Relaxed structures: SrIrZnO5

In SrIrZnO5, one Zn atom in 4 was replaced by Cu, Ga or Cd. All runs used one cell of 32 atoms, in which the atoms and the lattice relaxed.

SrIrZnO5 (C2/c), spin-polarized, relaxed in HSE06:
{"group": "C2/c", "cell": {"a": 6.784, "b": 9.377, "c": 7.338, "beta": 113.61}, "sites": [["Ir", "4a", 0, 0, 0], ["O", "4e", 0, 0.064, 0.25], ["O", "8f", 0.0957, 0.1891, 0.5896], ["O", "8f", 0.209, 0.4459, 0.9214], ["Sr", "4e", 0, 0.3316, 0.25], ["Zn", "4e", 0, 0.3089, 0.75]]}

SrIrZnO5 (C2/c), spin-polarized, relaxed in HSEsol:
{"group": "C2/c", "cell": {"a": 6.672, "b": 9.289, "c": 7.257, "beta": 112.9}, "sites": [["Ir", "4a", 0, 0, 0], ["O", "4e", 0, 0.0655, 0.25], ["O", "8f", 0.0969, 0.1893, 0.5901], ["O", "8f", 0.2072, 0.4452, 0.9258], ["Sr", "4e", 0, 0.3331, 0.25], ["Zn", "4e", 0, 0.3103, 0.75]]}

Cu substituting for Zn in SrIrZnO5 (C2/c), 1 in 4, spin-polarized, relaxed in r2SCAN:
32
Lattice="6.5151 0 0.1596 -0.5491 -4.7001 -6.8111 -0.5491 4.7001 -6.8111" pbc="T T T"
O 4.762 -0.662 -11.782
O 3.681 1.781 -10.704
O 2.314 -0.537 -10.585
Ir 4.094 0.005 -10.09
O -0.609 0.509 -9.811
O 4.462 -1.773 -9.461
Sr 0.128 -1.531 -8.494
Cu 0.128 1.747 -8.494
Zn 3.386 -2.955 -8.414
O 3.386 0.655 -8.414
Sr 3.386 3.169 -8.414
O 2.309 -1.773 -7.368
O 5.657 2.931 -7.282
O 0.865 0.509 -7.177
O 4.199 -4.183 -7.138
Ir 2.677 0.005 -6.738
O 1.269 4.194 -6.347
O -0.166 -2.927 -6.169
O 4.457 -0.537 -6.244
O 3.09 1.781 -6.125
Zn 2.041 2.959 -5.051
Sr 2.035 -3.176 -5.039
Zn 5.279 -1.741 -4.966
O 2.009 -0.662 -5.046
Sr 5.285 1.524 -4.978
O 0.971 1.773 -4.008
O 6.052 -0.506 -3.67
Ir 1.331 0 -3.366
O 3.122 0.517 -2.879
O 1.663 -1.769 -2.735
O 0.677 0.673 -1.683
Ir 0.023 0 0

Cu substituting for Zn in SrIrZnO5 (C2/c), 1 in 4, spin-polarized, relaxed in PBEsol (doubtful):
32
Lattice="6.5349 0 0.1237 -0.5155 -4.6681 -6.7216 -0.5155 4.6681 -6.7216" pbc="T T T"
O 4.846 -0.647 -11.648
O 3.713 1.808 -10.564
O 2.377 -0.537 -10.474
Ir 4.144 0.008 -9.98
O -0.636 0.539 -9.621
O 4.549 -1.795 -9.381
Sr 0.172 -1.521 -8.387
Cu 0.172 1.751 -8.387
Zn 3.44 -2.913 -8.325
O 3.44 0.644 -8.325
Sr 3.44 3.175 -8.325
O 2.33 -1.795 -7.269
O 0.981 0.539 -7.152
O 5.657 2.905 -7.245
O 4.222 -4.13 -7.03
Ir 2.736 0.008 -6.669
Ir -0.504 4.653 -6.731
O 1.296 4.139 -6.284
O 4.503 -0.537 -6.175
O -0.107 -2.9 -6.104
O 3.167 1.808 -6.085
Sr 2.131 -3.169 -5.08
O 2.034 -0.647 -5.001
Zn 2.056 2.9 -5.005
Zn 5.34 -1.768 -4.923
Sr 5.264 1.5 -4.848
O 0.967 1.769 -3.948
O 6.099 -0.529 -3.644
Ir 1.364 -0.015 -3.32
O 3.173 0.538 -2.898
O 1.739 -1.763 -2.682
O 0.688 0.655 -1.665

Ga substituting for Zn in SrIrZnO5 (C2/c), 1 in 4, spin-polarized, relaxed in r2SCAN:
32
Lattice="6.7116 0 0.0681 -0.4712 -4.6633 -6.7327 -0.4712 4.6633 -6.7327" pbc="T T T"
O 5.115 -0.62 -11.696
O 3.932 1.778 -10.668
O 2.564 -0.537 -10.555
Ir 4.323 0.004 -10.045
O -0.567 0.588 -9.572
O 4.731 -1.765 -9.41
Zn 3.606 -2.907 -8.373
Sr 0.25 -1.539 -8.407
O 3.606 0.637 -8.373
Ga 0.25 1.787 -8.407
Sr 3.606 3.134 -8.373
O 2.48 -1.765 -7.337
O 5.849 2.818 -7.305
O 1.067 0.588 -7.243
O 4.471 -4.144 -7.138
Ir -0.452 -4.654 -6.726
Ir 2.889 0.004 -6.702
O 1.326 4.122 -6.271
O 4.647 -0.537 -6.192
O -0.048 -2.87 -6.122
O 3.28 1.778 -6.079
O 2.096 -0.62 -5.051
Sr 2.183 -3.13 -5.045
Zn 5.535 -1.779 -4.988
Sr 5.5 1.534 -4.969
Zn 2.148 2.884 -5.026
O 1.019 1.793 -3.96
O 6.357 -0.542 -3.743
Ir 1.423 0.01 -3.356
O 3.212 0.519 -2.876
O 1.834 -1.846 -2.709
O 0.721 0.614 -1.675

Ga substituting for Zn in SrIrZnO5 (C2/c), 1 in 4, spin-polarized, relaxed in PBEsol (doubtful):
32
Lattice="6.6555 0 0.0749 -0.4746 -4.6551 -6.6798 -0.4746 4.6551 -6.6798" pbc="T T T"
O 5.053 -0.598 -11.607
O 3.868 1.777 -10.585
O 2.482 -0.532 -10.43
Ir 4.264 -0.002 -9.971
O -0.565 0.583 -9.516
O 4.682 -1.775 -9.357
Zn 3.566 -2.895 -8.303
Sr 0.239 -1.52 -8.34
O 3.566 0.631 -8.303
Ga 0.239 1.791 -8.34
Sr 3.566 3.127 -8.303
O 2.451 -1.775 -7.249
O 1.042 0.583 -7.165
O 5.781 2.796 -7.205
O 4.422 -4.148 -7.094
Ir -0.453 -4.639 -6.667
Ir 2.869 -0.002 -6.635
O 4.651 -0.532 -6.176
O 1.336 4.125 -6.232
O -0.041 -2.835 -6.101
O 3.265 1.777 -6.021
Sr 2.131 -3.141 -4.975
O 2.08 -0.598 -4.998
Sr 5.477 1.515 -4.951
Zn 2.126 2.877 -4.983
Zn 5.482 -1.778 -4.943
O 0.993 1.82 -3.9
O 6.271 -0.53 -3.694
Ir 1.405 0.016 -3.334
O 3.186 0.507 -2.832
O 1.826 -1.859 -2.721
O 0.713 0.58 -1.661

Cd substituting for Zn in SrIrZnO5 (C2/c), 1 in 4, spin-polarized, relaxed in r2SCAN:
32
Lattice="6.6215 0 0.1472 -0.5449 -4.7482 -6.8368 -0.5449 4.7482 -6.8368" pbc="T T T"
O 4.745 -0.649 -11.868
O 3.785 1.785 -10.775
O 2.321 -0.516 -10.642
Ir 4.121 -0.008 -10.163
O -0.681 0.387 -9.929
O 4.515 -1.788 -9.533
Zn 3.457 -2.942 -8.454
Sr 0.147 -1.61 -8.528
O 3.457 0.659 -8.454
Cd 0.147 1.742 -8.528
Sr 3.457 3.241 -8.454
O 2.399 -1.788 -7.375
O 4.277 -4.153 -7.179
O 5.575 3.021 -7.246
O 0.974 0.387 -7.126
Ir 6.049 -4.723 -6.674
Ir 2.794 -0.008 -6.745
O 4.593 -0.516 -6.266
O 1.202 4.199 -6.336
O -0.134 -2.956 -6.192
O 3.129 1.785 -6.133
Sr 2.133 -3.192 -5.144
Zn 2.053 2.981 -5.069
Zn 5.407 -1.767 -5.002
O 2.17 -0.649 -5.041
Sr 5.327 1.556 -4.927
O 0.972 1.792 -4.026
O 6.258 -0.549 -3.735
Ir 1.411 0.025 -3.397
O 3.182 0.596 -2.893
O 1.885 -1.727 -2.825
O 0.691 0.637 -1.691

Cd substituting for Zn in SrIrZnO5 (C2/c), 1 in 4, spin-polarized, relaxed in PBEsol (doubtful):
32
Lattice="6.5423 0 0.1414 -0.5337 -4.7303 -6.7779 -0.5337 4.7303 -6.7779" pbc="T T T"
O 4.713 -0.638 -11.762
O 3.751 1.802 -10.649
O 2.289 -0.523 -10.534
Ir 4.085 -0.009 -10.074
O -0.642 0.383 -9.837
O 4.486 -1.806 -9.472
Sr 0.151 -1.596 -8.455
Cd 0.151 1.765 -8.455
Zn 3.422 -2.928 -8.384
O 3.422 0.646 -8.384
Sr 3.422 3.258 -8.384
O 2.357 -1.806 -7.295
O 5.491 2.988 -7.152
O 4.202 -4.125 -7.081
O 0.943 0.383 -7.072
Ir 2.759 -0.009 -6.694
Ir 5.989 -4.703 -6.617
O 1.233 4.186 -6.309
O -0.096 -2.919 -6.16
O 4.554 -0.523 -6.234
O 3.093 1.802 -6.119
Sr 2.138 -3.197 -5.113
Zn 5.358 -1.772 -4.962
O 2.131 -0.638 -5.006
Zn 2.02 2.959 -5.028
Sr 5.239 1.533 -4.877
O 0.931 1.811 -3.971
O 6.144 -0.544 -3.681
Ir 1.389 0.027 -3.373
O 3.175 0.605 -2.909
O 1.886 -1.743 -2.838
O 0.684 0.603 -1.677

Cd substituting for Zn in SrIrZnO5 (C2/c), 1 in 4, spin-polarized, relaxed in HSE06:
32
Lattice="6.7905 0 0.036 -0.4453 -4.743 -6.7784 -0.4453 4.743 -6.7784" pbc="T T T"
O 5.075 -0.593 -11.859
O 2.637 -0.488 -10.685
O 4.079 1.786 -10.737
Ir 4.397 -0.01 -10.156
O -0.619 0.365 -9.731
O 4.771 -1.796 -9.565
Zn 3.688 -2.906 -8.451
Sr 0.292 -1.659 -8.469
O 3.688 0.601 -8.451
Cd 0.292 1.801 -8.469
Sr 3.688 3.18 -8.451
O 4.593 -4.177 -7.285
O 2.604 -1.796 -7.336
O 5.851 3.008 -7.268
O 1.203 0.365 -7.206
Ir 6.317 -4.718 -6.727
Ir 2.978 -0.01 -6.745
O -0.052 -2.952 -6.157
O 4.738 -0.488 -6.216
O 3.296 1.786 -6.164
O 1.258 4.22 -6.228
Sr 2.258 -3.133 -5.119
Zn 5.621 -1.796 -5.056
Zn 2.199 2.947 -5.066
O 2.3 -0.593 -5.042
Sr 5.562 1.61 -5.003
O 1.081 1.791 -4.001
O -0.228 -0.523 -3.93
Ir 1.503 0.025 -3.395
O 1.97 -1.735 -2.855
O 3.227 0.566 -2.837
O 0.738 0.581 -1.69

Cd substituting for Zn in SrIrZnO5 (C2/c), 1 in 4, spin-polarized, relaxed in HSEsol:
32
Lattice="6.6497 0 0.0869 -0.4869 -4.7008 -6.749 -0.4869 4.7008 -6.749" pbc="T T T"
O 4.878 -0.61 -11.765
O 3.906 1.769 -10.662
O 2.469 -0.491 -10.575
Ir 4.23 -0.009 -10.074
O -0.64 0.368 -9.741
O 4.61 -1.775 -9.474
Zn 3.547 -2.899 -8.382
Sr 0.223 -1.625 -8.425
O 3.547 0.62 -8.382
Cd 0.223 1.754 -8.425
Sr 3.547 3.172 -8.382
O 2.485 -1.775 -7.29
O 4.408 -4.133 -7.177
O 5.671 2.983 -7.194
O 1.085 0.368 -7.11
Ir 2.865 -0.009 -6.69
Ir 6.136 -4.676 -6.648
O 4.626 -0.491 -6.189
O 1.22 4.177 -6.226
O -0.089 -2.927 -6.125
O 3.189 1.769 -6.102
Sr 2.179 -3.125 -5.085
Zn 5.469 -1.762 -4.989
O 2.217 -0.61 -4.999
Zn 2.113 2.939 -5.026
Sr 5.403 1.576 -4.93
O 1.021 1.774 -3.977
O 6.361 -0.524 -3.789
Ir 1.446 0.024 -3.367
O 1.911 -1.718 -2.821
O 3.174 0.568 -2.838
O 0.709 0.596 -1.676
